Relaxed structures: ScGeBi3Se7

Shear strain was applied to ScGeBi3Se7 between [0001] and [11-20]. The strain is the decrease of the right angle between them, in hundredths of a radian. Indices refer to the conventional cell of the ordered crystal (P3m1). Only the atoms relaxed in the strained cells.

ScGeBi3Se7 (P3m1), relaxed in LDA (CP2K):
{"group": "P3m1", "cell": {"a": 4.002, "c": 21.953}, "sites": [["Bi", "1a", 0, 0, 0.839], ["Bi", "1c", "2/3", "1/3", 0.159], ["Bi", "1c", "2/3", "1/3", 0.4181], ["Ge", "1b", "1/3", "2/3", 0.999], ["Sc", "1a", 0, 0, 0.5848], ["Se", "1a", 0, 0, 0.0709], ["Se", "1a", 0, 0, 0.3455], ["Se", "1b", "1/3", "2/3", 0.2335], ["Se", "1b", "1/3", "2/3", 0.5113], ["Se", "1b", "1/3", "2/3", 0.7663], ["Se", "1c", "2/3", "1/3", 0.6417], ["Se", "1c", "2/3", "1/3", 0.9309]]}

ScGeBi3Se7 (P3m1), +1.8% shear strain between [0001] and [11-20], relaxed in r2SCAN+rVV10 (VASP):
12
Lattice="0.0184 2.0259 -3.509 0.0184 2.0259 3.509 22.7319 0.2024 0" pbc="T T T"
Se 1.577 2.028 -1.169
Se 8.012 2.135 -1.172
Sc 13.314 2.111 -1.17
Bi 19.143 2.251 -1.17
Se 17.537 0.238 -0.001
Ge 22.692 0.204 0.001
Se 5.176 4.033 0.002
Se 11.658 4.138 -0.001
Bi 3.544 2.016 1.172
Bi 9.591 2.126 1.168
Se 14.563 2.102 1.17
Se 21.171 2.244 1.169

ScGeBi3Se7 (P3m1), +1.8% shear strain between [0001] and [11-20], relaxed in rev-vdW-DF2 (Quantum ESPRESSO):
12
Lattice="0.0183 2.0323 -3.52 0.0183 2.0323 3.52 22.6135 0.203 0" pbc="T T T"
Se 1.606 2.037 -1.172
Se 7.916 2.136 -1.176
Sc 13.237 2.117 -1.173
Bi 19.017 2.258 -1.175
Se 17.391 0.238 -0.002
Ge 22.587 0.209 0.002
Se 5.227 4.051 0.003
Se 11.597 4.148 -0.001
Bi 3.574 2.026 1.176
Bi 9.515 2.129 1.171
Se 14.487 2.107 1.174
Se 21.053 2.251 1.173

ScGeBi3Se7 (P3m1), +1.8% shear strain between [0001] and [11-20], relaxed in LDA (CP2K):
12
Lattice="0.0178 2.0008 -3.4655 0.0178 2.0008 3.4655 21.949 0.1999 0" pbc="T T T"
Se 1.575 2.021 -1.156
Se 7.599 2.078 -1.154
Sc 12.849 2.062 -1.151
Bi 18.438 2.242 -1.159
Se 16.824 0.25 -0.004
Ge 21.931 0.224 -0.003
Se 5.162 4.005 0
Se 11.254 4.06 0.003
Bi 3.508 2.013 1.155
Bi 9.193 2.07 1.156
Se 14.096 2.053 1.16
Se 20.454 2.231 1.152

ScGeBi3Se7 (P3m1), +3.6% shear strain between [0001] and [11-20], relaxed in r2SCAN+rVV10 (VASP):
12
Lattice="0.0369 2.0259 -3.509 0.0369 2.0259 3.509 22.7319 0.4047 0" pbc="T T T"
Se 1.599 2.048 -1.175
Se 8.026 2.212 -1.165
Sc 13.322 2.16 -1.153
Bi 19.174 2.51 -1.187
Ge 22.699 0.441 -0.005
Se 17.55 0.505 -0.019
Se 5.212 4.029 0.001
Se 11.686 4.192 0.012
Bi 3.563 2.025 1.171
Se 14.568 2.141 1.188
Bi 9.603 2.193 1.175
Se 21.198 2.485 1.158

ScGeBi3Se7 (P3m1), +3.6% shear strain between [0001] and [11-20], relaxed in rev-vdW-DF2 (Quantum ESPRESSO):
12
Lattice="0.0367 2.0323 -3.52 0.0367 2.0323 3.52 22.6135 0.406 0" pbc="T T T"
Se 1.623 2.055 -1.171
Se 7.935 2.218 -1.179
Sc 13.25 2.174 -1.168
Bi 19.045 2.509 -1.182
Ge 22.589 0.443 0.004
Se 17.402 0.499 -0.011
Se 5.259 4.045 0.008
Se 11.63 4.207 0.001
Bi 3.589 2.033 1.182
Bi 9.533 2.201 1.167
Se 14.496 2.155 1.181
Se 21.077 2.488 1.169

ScGeBi3Se7 (P3m1), +3.6% shear strain between [0001] and [11-20], relaxed in LDA (CP2K):
12
Lattice="0.0356 2.0008 -3.4655 0.0356 2.0008 3.4655 21.949 0.3997 0" pbc="T T T"
Se 1.602 2.062 -1.168
Bi 18.478 2.513 -1.185
Se 7.604 2.126 -1.138
Sc 12.847 2.086 -1.125
Se 16.846 0.531 -0.03
Ge 21.944 0.474 -0.018
Se 5.201 4.023 -0.006
Se 11.27 4.087 0.025
Bi 3.531 2.043 1.148
Se 20.487 2.487 1.134
Bi 9.197 2.108 1.174
Se 14.089 2.067 1.189

ScGeBi3Se7 (P3m1), +5.4% shear strain between [0001] and [11-20], relaxed in r2SCAN+rVV10 (VASP):
12
Lattice="0.0553 2.0259 -3.509 0.0553 2.0259 3.509 22.7319 0.6071 0" pbc="T T T"
Se 1.621 2.07 -1.181
Se 8.039 2.294 -1.158
Bi 19.21 2.765 -1.208
Sc 13.326 2.209 -1.133
Ge 22.707 0.666 -0.015
Se 17.57 0.776 -0.042
Se 5.246 4.026 0.002
Se 11.71 4.247 0.027
Se 21.228 2.729 1.142
Bi 3.582 2.03 1.172
Se 14.567 2.18 1.212
Bi 9.615 2.265 1.182

ScGeBi3Se7 (P3m1), +5.4% shear strain between [0001] and [11-20], relaxed in rev-vdW-DF2 (VASP) (doubtful: this method may have relaxed the cell to another structure than the given one):
12
Lattice="0.0549 2.0331 -3.5215 0.0549 2.0331 3.5215 22.5732 0.6093 0" pbc="T T T"
Bi 19.059 2.871 -1.28
Se 1.67 2.161 -1.232
Sc 13.203 2.09 -1.056
Se 7.896 2.18 -1.089
Ge 0.003 0.157 -0.079
Se 17.396 0.872 -0.104
Se 5.322 4.122 -0.041
Se 11.604 4.138 0.102
Bi 3.632 2.125 1.124
Se 21.086 2.826 1.091
Bi 9.495 2.148 1.265
Se 14.446 2.058 1.298

ScGeBi3Se7 (P3m1), +5.4% shear strain between [0001] and [11-20], relaxed in LDA (CP2K) (doubtful: this method may have relaxed the cell to another structure than the given one):
12
Lattice="0.0534 2.0008 -3.4655 0.0534 2.0008 3.4655 21.949 0.5996 0" pbc="T T T"
Se 1.638 2.143 -1.2
Bi 18.534 2.844 -1.24
Sc 12.826 2.034 -1.061
Se 7.596 2.122 -1.095
Ge 0.02 0.173 -0.058
Se 16.885 0.875 -0.086
Se 5.248 4.071 -0.027
Se 11.269 4.05 0.079
Bi 3.563 2.106 1.121
Se 20.535 2.797 1.088
Bi 9.186 2.089 1.221
Se 14.059 2.003 1.258
